Relaxed structures: AlB3P2As2

In AlB3P2As2, a fraction x of the P atoms was replaced by N. Every composition used one cell of 8 atoms with 2 of these sites, and the atoms and the lattice relaxed.

AlB3P2As2 (Cmm2), relaxed in r2SCAN+SOC (our DFT code):
{"group": "Cmm2", "cell": {"a": 6.92, "b": 6.983, "c": 4.923}, "sites": [["Al", "2b", 0, 0.5, 0.0151], ["As", "4d", 0.2357, 0, 0.7322], ["B", "2a", 0, 0, 0.0112], ["B", "4c", 0.25, 0.25, 0.4887], ["P", "4e", 0, 0.2307, 0.2659]]}

AlB3P2As2 (Cmm2), relaxed in LDA (CP2K):
{"group": "Cmm2", "cell": {"a": 6.836, "b": 6.906, "c": 4.868}, "sites": [["Al", "2b", 0, 0.5, 0.0151], ["As", "4d", 0.2351, 0, 0.7317], ["B", "2a", 0, 0, 0.0124], ["B", "4c", 0.25, 0.25, 0.4879], ["P", "4e", 0, 0.2302, 0.2666]]}

AlB3PNAs2 (Cm), relaxed in PBEsol (our DFT code):
{"group": "Cm", "cell": {"a": 6.65, "b": 6.482, "c": 4.677, "beta": 91.24}, "sites": [["Al", "2a", 0.0379, 0.5, 0.9449], ["As", "4b", 0.4922, 0.2587, 0.2712], ["B", "2a", 0.4749, 0.5, 0.9647], ["B", "4b", 0.25, 0.2721, 0.5346], ["N", "2a", 0.2754, 0.5, 0.731], ["P", "2a", 0.2273, 0, 0.7477]]}

AlB3PNAs2 (Cm), relaxed in r2SCAN+SOC (our DFT code):
{"group": "Cm", "cell": {"a": 6.66, "b": 6.555, "c": 4.69, "beta": 90.94}, "sites": [["Al", "2a", 0.037, 0.5, 0.9493], ["As", "4b", 0.4928, 0.2591, 0.2695], ["B", "2a", 0.4762, 0.5, 0.9672], ["B", "4b", 0.2497, 0.2687, 0.5313], ["N", "2a", 0.2731, 0.5, 0.7346], ["P", "2a", 0.2288, 0, 0.7474]]}

AlB3PNAs2 (Cm), relaxed in HSE06 (our DFT code):
{"group": "Cm", "cell": {"a": 6.645, "b": 6.517, "c": 4.674, "beta": 91.1}, "sites": [["Al", "2a", 0.0373, 0.5, 0.948], ["As", "4b", 0.4927, 0.2594, 0.27], ["B", "2a", 0.4756, 0.5, 0.9664], ["B", "4b", 0.25, 0.2713, 0.533], ["N", "2a", 0.2734, 0.5, 0.7322], ["P", "2a", 0.2282, 0, 0.7473]]}

AlB3PNAs2 (Cm), relaxed in LDA (CP2K):
{"group": "Cm", "cell": {"a": 6.59, "b": 6.444, "c": 4.642, "beta": 91.1}, "sites": [["Al", "2a", 0.0371, 0.5, 0.9477], ["As", "4b", 0.4927, 0.2592, 0.2703], ["B", "2a", 0.4755, 0.5, 0.965], ["B", "4b", 0.2499, 0.2719, 0.5343], ["N", "2a", 0.274, 0.5, 0.7313], ["P", "2a", 0.2283, 0, 0.7467]]}

AlB3N2As2 (Cmm2), unstable to distortion according to a learned potential, relaxed in PBEsol (our DFT code):
{"group": "Cmm2", "cell": {"a": 5.366, "b": 6.591, "c": 4.803}, "sites": [["Al", "2b", 0, 0.5, 0.1245], ["As", "4d", 0.2463, 0, 0.6981], ["B", "2a", 0, 0, 0.1149], ["B", "4c", 0.25, 0.25, 0.4277], ["N", "4e", 0, 0.2159, 0.2545]]}

AlB3N2As2 (Cmm2), unstable to distortion according to a learned potential, relaxed in r2SCAN+SOC (our DFT code):
{"group": "Cmm2", "cell": {"a": 5.425, "b": 6.559, "c": 4.811}, "sites": [["Al", "2b", 0, 0.5, 0.1159], ["As", "4d", 0.245, 0, 0.6992], ["B", "2a", 0, 0, 0.1149], ["B", "4c", 0.25, 0.25, 0.4305], ["N", "4e", 0, 0.2189, 0.2549]]}

AlB3N2As2 (Cmm2), unstable to distortion according to a learned potential, relaxed in HSE06 (our DFT code):
{"group": "Cmm2", "cell": {"a": 5.417, "b": 6.592, "c": 4.715}, "sites": [["Al", "2b", 0, 0.5, 0.1265], ["As", "4d", 0.2477, 0, 0.7008], ["B", "2a", 0, 0, 0.1072], ["B", "4c", 0.25, 0.25, 0.43], ["N", "4e", 0, 0.2162, 0.2524]]}

AlB3N2As2 (Cmm2), unstable to distortion according to a learned potential, relaxed in LDA (CP2K):
{"group": "Cmm2", "cell": {"a": 5.359, "b": 6.532, "c": 4.734}, "sites": [["Al", "2b", 0, 0.5, 0.1237], ["As", "4d", 0.247, 0, 0.6997], ["B", "2a", 0, 0, 0.1098], ["B", "4c", 0.25, 0.25, 0.4293], ["N", "4e", 0, 0.2162, 0.2543]]}
